Relaxed structures from a DFT study of Au on Al's site in AlAs (F-43m)

They can include metastable forms and reference structures, such as a clean host or a free molecule. Learned potentials proposed many of the starting structures, and made any amorphous part.

A periodic cell (Al26As27Au, charge +1, net moment 1 μB), relaxed in HSE06:
54
Lattice="-8.5181 0 8.5181 0 8.5181 8.5181 -8.5181 8.5181 0" pbc="T T T"
Al -5.658 5.671 0.051
Al -2.816 0.078 2.824
Al -2.825 5.64 2.828
Al -8.456 5.665 2.868
Al -5.623 8.485 2.893
As -4.254 4.242 4.257
As -7.074 7.088 4.289
As -9.908 9.94 4.276
Al -2.878 8.501 5.626
Al -5.694 0.08 5.686
Al -5.675 5.641 5.691
Al -11.345 5.697 5.687
Al -0.051 5.673 5.654
Al -8.5 8.507 5.693
Al -11.357 11.349 5.675
As -7.111 4.233 7.103
As -9.926 7.1 7.106
As -4.272 7.097 7.082
As -12.762 9.938 7.119
As -7.089 9.944 7.096
As -9.934 12.758 7.095
Au -8.53 0.126 8.503
Al -8.513 5.667 8.515
Al -2.843 5.679 8.462
Al -11.343 8.507 8.528
Al -5.683 8.509 8.506
Al -14.2 11.349 8.518
Al -8.51 11.348 8.518
As -9.922 4.233 9.92
As -7.104 7.102 9.924
As -9.937 9.946 9.934
As -4.26 9.941 9.907
As -12.772 12.789 9.942
As -7.089 12.758 9.941
As -12.75 7.089 9.951
As -15.525 9.9 10.039
As -9.921 15.551 9.961
Al -5.685 5.698 11.342
Al -8.525 8.51 11.34
Al -5.667 11.344 11.357
Al -17.026 11.356 11.359
Al -11.35 11.36 11.352
As -9.949 7.094 12.747
As -7.123 9.945 12.759
As -12.775 9.963 12.773
As -15.6 12.791 12.777
As -9.948 12.797 12.767
As -12.773 15.631 12.774
Al -14.193 11.362 14.199
Al -8.539 11.362 14.184
As -10.022 9.924 15.505
As -12.777 12.795 15.605
As -15.605 15.553 15.607
Al -11.349 11.354 17.01

A periodic cell (Al26As27Au, net moment 2 μB), relaxed in HSE06:
54
Lattice="-8.5181 0 8.5181 0 8.5181 8.5181 -8.5181 8.5181 0" pbc="T T T"
Al -2.836 0.038 2.837
Al -2.822 5.638 2.827
Al -8.501 5.694 2.846
Al -8.495 11.334 2.847
Al -5.624 8.481 2.895
As -4.258 4.246 4.26
As -7.087 7.087 4.286
As -9.928 9.941 4.273
Al -2.887 8.492 5.629
Al -5.683 0.039 5.68
Al -5.69 5.638 5.696
Al -11.357 5.679 5.68
Al -8.513 8.51 5.691
Al -11.348 11.361 5.688
As -7.11 4.214 7.107
As -9.932 7.088 7.104
As -4.28 7.091 7.089
As -12.765 9.942 7.107
As -7.098 9.946 7.101
As -9.933 12.793 7.102
Au -8.526 0.202 8.512
Al -8.518 5.648 8.518
Al -14.194 5.696 8.536
Al -2.836 5.701 8.501
Al -11.348 8.509 8.522
Al -5.685 8.511 8.517
Al -14.195 11.331 8.54
Al -8.516 11.366 8.52
As -9.927 4.213 9.927
As -12.751 7.087 9.949
As -7.105 7.089 9.93
As -9.937 9.946 9.937
As -4.267 9.945 9.927
As -12.771 12.792 9.934
As -7.099 12.792 9.937
As -9.941 15.611 9.959
As -15.504 9.912 10.057
Al -8.52 8.512 11.348
Al -5.685 11.359 11.35
Al -5.68 5.683 11.356
Al -11.354 11.366 11.356
As -9.947 7.092 12.754
As -7.109 9.945 12.766
As -12.778 9.961 12.776
As -15.618 12.793 12.784
As -9.937 12.795 12.768
As -12.777 15.63 12.777
Al -8.534 5.699 14.195
Al -8.551 11.338 14.188
Al -14.198 11.366 14.2
As -10.051 9.931 15.496
As -12.787 12.794 15.619
As -15.601 15.611 15.607
Al -11.361 11.336 17.004

A periodic cell (Al26As27Au, charge -1, net moment 1 μB), relaxed in HSE06:
54
Lattice="-8.5181 0 8.5181 0 8.5181 8.5181 -8.5181 8.5181 0" pbc="T T T"
As -9.92 9.94 4.241
As -4.254 4.249 4.255
As -7.085 7.095 4.251
Al -5.676 5.673 5.682
Al -8.508 8.511 5.667
Al -11.359 11.328 5.673
Al -8.519 14.185 5.678
As -7.094 4.25 7.097
As -9.935 7.101 7.095
As -4.243 7.095 7.089
As -12.795 9.938 7.109
As -7.083 9.939 7.087
As -9.94 12.756 7.088
Au -8.519 0.093 8.515
Al -8.513 5.669 8.515
Al -11.366 8.511 8.52
Al -5.66 8.511 8.511
Al -8.513 11.345 8.515
Al -11.343 14.187 8.513
Al -5.684 14.188 8.517
Al -14.209 11.356 8.56
As -9.932 4.25 9.934
As -12.785 7.096 9.94
As -7.092 7.101 9.936
As -9.944 9.94 9.944
As -4.233 9.938 9.922
As -12.77 12.791 9.932
As -7.087 12.756 9.941
As -9.908 15.542 9.923
As -15.56 9.971 9.995
Al -11.35 5.674 11.346
Al -16.99 11.357 11.343
Al -11.303 17.026 11.311
Al -14.198 8.544 11.352
Al -8.519 8.511 11.364
Al -5.668 11.329 11.356
Al -11.366 11.365 11.37
Al -14.185 14.199 11.363
Al -8.507 14.184 11.354
As -9.941 7.095 12.779
As -12.772 9.928 12.776
As -7.107 9.939 12.789
As -15.615 12.79 12.777
As -9.93 12.791 12.773
As -12.771 15.649 12.775
Al -11.346 8.544 14.197
Al -14.177 11.365 14.182
Al -8.553 11.359 14.205
Al -11.36 14.196 14.189
Al -14.24 17.027 14.238
As -9.985 9.975 15.549
As -12.774 12.79 15.621
As -15.636 15.546 15.628
Al -11.333 11.353 16.99

A periodic cell (Al26As27Au, charge -2), relaxed in HSE06:
54
Lattice="-8.5181 0 8.5181 0 8.5181 8.5181 -8.5181 8.5181 0" pbc="T T T"
As -4.253 4.249 4.266
As -7.096 7.081 4.252
As -9.938 9.925 4.253
Al -5.681 5.671 5.696
Al -8.512 8.502 5.673
Al -11.342 11.341 5.695
As -7.088 4.228 7.106
As -9.935 7.078 7.102
As -4.237 7.08 7.112
As -12.785 9.925 7.099
As -7.087 9.929 7.102
As -9.93 12.787 7.107
Au -8.511 0.138 8.519
Al -8.509 5.646 8.527
Al -11.364 8.503 8.524
Al -5.657 8.502 8.528
Al -8.511 11.359 8.525
Al -14.198 11.327 8.571
Al -11.316 14.213 8.581
As -9.931 4.228 9.947
As -12.785 7.081 9.94
As -9.934 9.929 9.95
As -12.762 12.771 9.931
As -7.093 12.787 9.943
As -9.921 15.611 9.942
As -7.085 7.079 9.951
As -4.237 9.923 9.953
As -15.547 9.971 10.009
Al -8.564 14.212 11.334
Al -11.324 16.966 11.341
Al -11.341 5.671 11.355
Al -14.2 8.533 11.354
Al -8.509 8.502 11.38
Al -16.986 11.326 11.357
Al -5.682 11.34 11.354
Al -11.363 11.352 11.383
Al -14.176 14.163 11.379
As -9.926 7.08 12.799
As -12.768 9.906 12.787
As -7.083 9.923 12.799
As -15.624 12.77 12.791
As -9.912 12.768 12.782
As -12.768 15.614 12.785
Al -11.337 8.532 14.217
Al -8.55 11.325 14.215
Al -14.173 11.352 14.191
Al -16.976 14.212 14.237
Al -11.361 14.161 14.193
Al -14.213 16.966 14.229
As -9.993 9.975 15.559
As -12.773 12.768 15.642
As -15.613 15.609 15.628
Al -11.339 11.325 17.003
Al -14.222 14.212 16.99

A periodic cell (Al26As27Au), relaxed in HSE06:
54
Lattice="-8.5181 0 8.5181 0 8.5181 8.5181 -8.5181 8.5181 0" pbc="T T T"
Al -5.682 5.657 0.04
Al -2.769 0.036 2.785
Al -2.847 5.67 2.828
Al -8.459 5.636 2.875
As -9.906 9.948 4.248
As -4.259 4.246 4.259
As -7.076 7.1 4.268
Al -0.059 5.637 5.643
Al -5.75 0.036 5.735
Al -8.551 2.87 5.683
Al -11.358 5.705 5.686
Al -5.672 5.67 5.689
Al -8.505 8.514 5.677
Al -11.378 11.317 5.669
As -7.103 4.265 7.104
As -9.936 7.118 7.105
As -4.241 7.104 7.084
As -12.808 9.942 7.13
As -7.082 9.942 7.09
As -9.95 12.726 7.084
Au -8.515 0.066 8.522
Al -11.329 2.855 8.475
Al -8.517 5.686 8.52
Al -2.835 5.656 8.476
Al -11.373 8.513 8.53
Al -5.663 8.513 8.506
Al -8.518 11.33 8.519
Al -5.707 2.858 8.559
As -9.934 4.264 9.932
As -7.098 7.12 9.932
As -9.954 9.941 9.947
As -4.229 9.941 9.906
As -7.085 12.728 9.95
As -12.773 12.802 9.945
As -9.872 15.489 9.927
As -12.795 7.105 9.951
As -15.587 9.969 10.011
Al -8.485 2.876 11.357
Al -5.676 5.708 11.353
Al -14.2 8.55 11.369
Al -8.531 8.513 11.36
Al -5.657 11.318 11.366
Al -11.368 11.366 11.369
As -9.962 7.1 12.768
As -12.774 9.942 12.778
As -7.128 9.947 12.786
As -15.595 12.804 12.779
As -9.954 12.804 12.778
As -12.776 15.661 12.779
Al -11.35 8.551 14.189
Al -14.181 11.366 14.189
As -9.965 9.969 15.549
As -12.779 12.803 15.612
As -15.683 15.489 15.628

A periodic cell (Al26As27Au, charge +1, net moment 1 μB), relaxed in HSE06:
54
Lattice="-8.5181 0 8.5181 0 8.5181 8.5181 -8.5181 8.5181 0" pbc="T T T"
Al -2.85 2.852 0.031
Al -5.663 5.661 0.031
Al -5.668 2.848 2.837
Al -2.848 5.679 2.836
Al -2.857 0.04 2.864
Al -0.05 2.854 2.858
Al -8.481 5.656 2.875
Al -5.668 8.502 2.862
As -4.257 4.267 4.259
As -7.096 7.104 4.28
As -9.941 9.938 4.284
Al -0.041 5.662 5.646
Al -5.66 0.039 5.655
Al -2.847 2.848 5.681
Al -8.465 2.851 5.662
Al -11.345 5.68 5.694
Al -5.667 5.679 5.682
Al -8.516 8.518 5.696
Al -2.85 8.506 5.656
Al -5.685 11.35 5.68
As -7.094 4.273 7.103
As -9.938 7.104 7.107
As -4.257 7.109 7.097
As -12.767 9.937 7.1
As -7.098 9.944 7.104
As -9.936 12.773 7.097
Al -5.665 2.852 8.486
Al -8.516 5.687 8.518
Al -2.855 5.663 8.486
Al -11.355 8.517 8.524
Al -5.68 8.52 8.512
Al -8.518 11.356 8.519
Au -8.52 17.017 8.522
As -9.939 4.274 9.933
As -12.779 7.107 9.94
As -7.096 7.106 9.929
As -9.938 9.943 9.934
As -4.266 9.938 9.937
As -7.099 12.772 9.94
As -15.579 9.989 9.989
As -12.778 12.774 9.951
As -9.989 15.554 10.009
Al -5.691 5.684 11.344
Al -8.518 8.519 11.34
Al -11.35 11.349 11.358
As -9.941 7.108 12.756
As -7.091 9.938 12.753
As -12.779 9.951 12.777
As -15.609 12.773 12.766
As -9.945 12.767 12.792
As -12.776 15.596 12.778
As -15.564 15.557 15.55
As -9.971 9.988 15.566
As -12.776 12.773 15.605

A periodic cell (Al26As27Au, charge +2), relaxed in DD-RSH-CAM:
54
Lattice="-8.5181 0 8.5181 0 8.5181 8.5181 -8.5181 8.5181 0" pbc="T T T"
Al -5.663 5.707 0.058
Al -2.829 5.609 2.822
Al -2.881 0.122 2.869
Al -8.473 5.704 2.866
Al -5.577 8.43 2.95
Al -8.527 11.329 2.858
As -4.267 4.241 4.259
As -7.091 7.085 4.316
As -9.926 9.943 4.303
Al -5.661 0.125 5.643
Al -2.944 8.447 5.581
Al -2.837 2.864 5.689
Al -5.704 5.61 5.697
Al -11.347 5.693 5.696
Al -0.068 5.713 5.654
Al -8.516 8.508 5.713
Al -5.704 11.359 5.698
As -7.132 4.194 7.112
As -9.929 7.085 7.115
As -4.324 7.09 7.079
As -12.743 9.942 7.116
As -7.117 9.953 7.109
As -9.937 12.801 7.104
Au -8.524 0.179 8.518
Al -8.528 5.641 8.517
Al -2.866 5.715 8.454
Al -11.332 8.508 8.526
Al -5.72 8.509 8.509
Al -14.197 11.324 8.508
Al -2.859 11.325 8.511
Al -8.526 11.375 8.519
As -9.926 4.193 9.917
As -7.128 7.087 9.916
As -4.309 9.946 9.914
As -9.937 9.953 9.926
As -12.782 12.788 9.947
As -7.115 12.802 9.93
As -12.727 7.086 9.954
As -9.983 15.626 9.989
As -15.478 9.829 10.096
Al -5.709 5.699 11.336
Al -8.535 8.51 11.323
Al -11.346 11.362 11.338
Al -5.698 11.383 11.344
As -9.965 7.09 12.719
As -7.131 9.95 12.731
As -12.783 9.995 12.776
As -15.611 12.791 12.786
As -9.959 12.793 12.765
As -12.787 15.603 12.777
Al -8.541 11.33 14.176
As -10.08 9.844 15.47
As -12.792 12.789 15.604
As -15.576 15.623 15.571

A periodic cell (Al26As27Au, charge +1, net moment 1 μB), relaxed in DD-RSH-CAM:
54
Lattice="-8.5181 0 8.5181 0 8.5181 8.5181 -8.5181 8.5181 0" pbc="T T T"
Al -5.658 5.671 0.052
Al -2.818 0.08 2.825
Al -2.825 5.639 2.828
Al -8.456 5.665 2.868
Al -5.624 8.487 2.892
As -4.254 4.242 4.257
As -7.073 7.088 4.289
As -9.907 9.941 4.276
Al -2.877 8.504 5.627
Al -5.693 0.081 5.685
Al -5.675 5.64 5.692
Al -11.344 5.698 5.687
Al -0.052 5.673 5.653
Al -8.499 8.506 5.692
Al -11.357 11.348 5.675
As -7.111 4.232 7.102
As -9.925 7.1 7.106
As -4.272 7.098 7.08
As -12.761 9.939 7.12
As -7.089 9.944 7.096
As -9.934 12.758 7.095
Au -8.528 0.116 8.505
Al -8.513 5.666 8.515
Al -2.844 5.68 8.462
Al -11.343 8.507 8.528
Al -5.682 8.509 8.506
Al -8.51 11.348 8.518
Al -14.2 11.35 8.519
As -9.922 4.232 9.92
As -7.104 7.102 9.924
As -9.937 9.946 9.934
As -4.26 9.942 9.906
As -12.772 12.789 9.943
As -7.088 12.757 9.942
As -12.749 7.089 9.952
As -15.522 9.906 10.042
As -9.932 15.544 9.97
Al -5.685 5.699 11.342
Al -8.525 8.51 11.341
Al -5.666 11.343 11.357
Al -17.024 11.357 11.36
Al -11.35 11.361 11.352
As -9.951 7.095 12.747
As -7.124 9.947 12.759
As -12.775 9.964 12.773
As -15.599 12.792 12.777
As -9.949 12.798 12.766
As -12.774 15.63 12.774
Al -14.194 11.362 14.2
Al -8.542 11.362 14.184
As -10.023 9.926 15.504
As -12.777 12.795 15.604
As -15.595 15.547 15.597
Al -11.348 11.354 17.008

A periodic cell (Al26As27Au, net moment 2 μB), relaxed in DD-RSH-CAM:
54
Lattice="-8.5181 0 8.5181 0 8.5181 8.5181 -8.5181 8.5181 0" pbc="T T T"
Al -2.844 0.042 2.848
Al -2.82 5.635 2.825
Al -8.5 5.696 2.849
Al -5.622 8.483 2.898
Al -8.496 11.337 2.854
As -4.256 4.25 4.261
As -7.082 7.086 4.288
As -9.926 9.94 4.279
Al -2.89 8.494 5.626
Al -5.674 0.043 5.67
Al -5.691 5.635 5.699
Al -11.355 5.681 5.681
Al -8.51 8.508 5.692
Al -11.351 11.361 5.687
Al -5.682 11.362 5.684
As -7.113 4.209 7.109
As -9.93 7.088 7.107
As -4.281 7.091 7.086
As -12.762 9.939 7.109
As -7.101 9.947 7.103
As -9.936 12.79 7.098
Au -8.525 0.192 8.512
Al -8.518 5.648 8.518
Al -14.192 5.697 8.536
Al -2.837 5.702 8.5
Al -11.346 8.509 8.525
Al -5.688 8.511 8.513
Al -14.187 11.335 8.538
Al -2.852 11.338 8.489
Al -8.515 11.372 8.52
As -9.925 4.209 9.925
As -7.108 7.091 9.928
As -9.935 9.948 9.933
As -4.272 9.941 9.927
As -12.768 12.793 9.941
As -7.095 12.791 9.942
As -12.75 7.087 9.952
As -9.954 15.611 9.971
As -15.5 9.919 10.061
Al -8.525 8.511 11.346
Al -5.684 5.683 11.352
Al -11.354 11.362 11.354
Al -5.681 11.36 11.353
As -9.951 7.09 12.752
As -7.11 9.943 12.759
As -12.778 9.963 12.777
As -15.612 12.794 12.788
As -9.944 12.795 12.764
As -12.779 15.618 12.776
Al -8.535 5.7 14.195
Al -8.549 11.34 14.178
As -10.054 9.937 15.493
As -12.788 12.794 15.612
As -15.588 15.612 15.595

A periodic cell (Al26As27Au, charge -1, net moment 1 μB), relaxed in DD-RSH-CAM:
54
Lattice="-8.5181 0 8.5181 0 8.5181 8.5181 -8.5181 8.5181 0" pbc="T T T"
Al -11.305 8.511 2.794
As -9.919 9.941 4.242
As -4.254 4.249 4.255
As -7.084 7.096 4.25
Al -5.676 5.672 5.682
Al -8.508 8.511 5.667
Al -11.36 11.328 5.673
Al -8.52 14.184 5.677
As -7.093 4.25 7.097
As -9.935 7.101 7.096
As -4.243 7.096 7.088
As -12.795 9.939 7.11
As -7.083 9.939 7.087
As -9.941 12.755 7.087
Au -8.519 0.087 8.514
Al -8.513 5.668 8.515
Al -11.366 8.511 8.52
Al -5.66 8.511 8.51
Al -8.513 11.344 8.515
Al -11.345 14.186 8.512
Al -5.682 14.187 8.518
Al -14.208 11.357 8.561
As -9.932 4.249 9.934
As -12.785 7.097 9.941
As -7.092 7.102 9.935
As -9.945 9.94 9.944
As -4.233 9.939 9.921
As -12.77 12.792 9.932
As -7.087 12.756 9.942
As -9.916 15.536 9.93
As -15.558 9.974 9.997
Al -11.349 5.673 11.346
Al -16.989 11.358 11.343
Al -14.198 8.546 11.353
Al -8.519 8.511 11.364
Al -5.668 11.328 11.357
Al -11.366 11.364 11.37
Al -14.186 14.199 11.362
Al -8.506 14.183 11.356
As -9.942 7.095 12.779
As -12.772 9.928 12.776
As -7.108 9.941 12.788
As -15.614 12.79 12.777
As -9.931 12.791 12.773
As -12.771 15.648 12.775
Al -11.346 8.546 14.197
Al -14.177 11.365 14.182
Al -8.554 11.36 14.204
Al -11.36 14.196 14.19
Al -14.239 17.029 14.236
As -9.986 9.978 15.548
As -12.774 12.79 15.621
As -15.629 15.54 15.621
Al -11.334 11.354 16.989

A periodic cell (Al26As27Au, charge -2), relaxed in DD-RSH-CAM:
54
Lattice="-8.5181 0 8.5181 0 8.5181 8.5181 -8.5181 8.5181 0" pbc="T T T"
As -4.253 4.249 4.266
As -7.096 7.081 4.252
As -9.938 9.925 4.252
Al -5.681 5.671 5.696
Al -8.512 8.502 5.672
Al -11.342 11.341 5.695
As -7.088 4.228 7.106
As -9.934 7.078 7.102
As -4.236 7.08 7.111
As -12.786 9.925 7.099
As -7.087 9.929 7.103
As -9.93 12.788 7.107
Au -8.511 0.139 8.519
Al -8.509 5.646 8.527
Al -11.364 8.503 8.524
Al -5.656 8.502 8.528
Al -8.511 11.359 8.525
Al -14.196 11.329 8.571
Al -11.317 14.212 8.581
As -9.931 4.228 9.948
As -12.785 7.081 9.94
As -9.934 9.929 9.949
As -12.762 12.771 9.931
As -7.093 12.788 9.943
As -9.925 15.608 9.946
As -7.086 7.079 9.951
As -4.236 9.924 9.954
As -15.544 9.976 10.013
Al -8.564 14.21 11.335
Al -11.326 16.965 11.343
Al -11.341 5.671 11.355
Al -14.199 8.533 11.355
Al -8.509 8.502 11.38
Al -16.985 11.328 11.359
Al -5.682 11.34 11.354
Al -11.362 11.351 11.383
Al -14.176 14.163 11.378
As -9.926 7.08 12.799
As -12.768 9.906 12.787
As -7.082 9.923 12.799
As -15.624 12.77 12.791
As -9.912 12.768 12.781
As -12.768 15.613 12.785
Al -11.338 8.532 14.216
Al -8.55 11.326 14.213
Al -14.173 11.351 14.191
Al -16.975 14.21 14.236
Al -11.36 14.16 14.193
Al -14.211 16.965 14.227
As -9.997 9.979 15.556
As -12.773 12.768 15.641
As -15.61 15.606 15.624
Al -11.341 11.327 17.003
Al -14.22 14.21 16.989

A periodic cell (Al26As27Au), relaxed in DD-RSH-CAM:
54
Lattice="-8.5181 0 8.5181 0 8.5181 8.5181 -8.5181 8.5181 0" pbc="T T T"
Al -5.681 5.657 0.041
Al -2.77 0.04 2.786
Al -2.846 5.67 2.828
Al -8.458 5.636 2.876
As -9.905 9.949 4.248
As -4.259 4.247 4.259
As -7.075 7.101 4.268
Al -0.06 5.637 5.642
Al -5.748 0.039 5.733
Al -8.553 2.871 5.683
Al -11.357 5.706 5.686
Al -5.672 5.67 5.689
Al -8.505 8.513 5.676
Al -11.379 11.317 5.668
As -7.103 4.264 7.104
As -9.935 7.119 7.106
As -4.241 7.105 7.083
As -12.808 9.943 7.131
As -7.082 9.942 7.09
As -9.951 12.725 7.084
Au -8.515 0.053 8.522
Al -11.329 2.856 8.473
Al -8.517 5.685 8.52
Al -2.836 5.656 8.475
Al -11.373 8.512 8.53
Al -5.662 8.513 8.506
Al -8.518 11.33 8.519
Al -5.706 2.859 8.562
As -9.934 4.263 9.932
As -7.099 7.12 9.931
As -9.954 9.941 9.947
As -4.229 9.943 9.905
As -12.773 12.803 9.946
As -9.883 15.482 9.937
As -12.795 7.106 9.953
As -15.587 9.97 10.011
As -7.085 12.727 9.95
Al -8.482 2.877 11.357
Al -5.676 5.709 11.352
Al -8.531 8.513 11.361
Al -14.201 8.553 11.368
Al -5.657 11.317 11.367
Al -11.368 11.366 11.369
As -9.963 7.101 12.768
As -12.774 9.941 12.778
As -7.13 9.948 12.785
As -15.594 12.805 12.78
As -9.955 12.805 12.778
As -12.776 15.661 12.779
Al -11.349 8.555 14.19
Al -14.181 11.365 14.189
As -9.965 9.97 15.549
As -12.78 12.804 15.612
As -15.673 15.482 15.618

A periodic cell (Al26As27Au, charge +1, net moment 1 μB), relaxed in DD-RSH-CAM:
54
Lattice="-8.5181 0 8.5181 0 8.5181 8.5181 -8.5181 8.5181 0" pbc="T T T"
Al -2.85 2.852 0.031
Al -5.663 5.661 0.031
Al -5.668 2.848 2.837
Al -2.848 5.679 2.836
Al -2.857 0.04 2.864
Al -0.05 2.854 2.858
Al -8.481 5.656 2.875
Al -5.668 8.502 2.862
As -4.257 4.267 4.259
As -7.096 7.104 4.28
As -9.941 9.938 4.284
Al -0.041 5.662 5.646
Al -5.66 0.039 5.655
Al -2.847 2.848 5.681
Al -8.465 2.851 5.662
Al -11.345 5.68 5.694
Al -5.667 5.679 5.682
Al -8.516 8.518 5.696
Al -2.85 8.506 5.656
Al -5.685 11.35 5.68
As -7.094 4.273 7.103
As -9.938 7.104 7.107
As -4.257 7.109 7.097
As -12.767 9.937 7.1
As -7.098 9.944 7.104
As -9.936 12.773 7.097
Al -5.665 2.852 8.486
Al -8.516 5.687 8.518
Al -2.855 5.663 8.486
Al -11.355 8.517 8.524
Al -5.68 8.52 8.512
Al -8.518 11.356 8.519
Au -8.52 17.017 8.522
As -9.939 4.274 9.933
As -12.779 7.107 9.94
As -7.096 7.106 9.929
As -9.938 9.943 9.934
As -4.266 9.938 9.937
As -7.099 12.772 9.94
As -15.579 9.989 9.989
As -12.778 12.774 9.951
As -9.989 15.554 10.009
Al -5.691 5.684 11.344
Al -8.518 8.519 11.34
Al -11.35 11.349 11.358
As -9.941 7.108 12.756
As -7.091 9.938 12.753
As -12.779 9.951 12.777
As -15.609 12.773 12.766
As -9.945 12.767 12.792
As -12.776 15.596 12.778
As -15.564 15.557 15.55
As -9.971 9.988 15.566
As -12.776 12.773 15.605
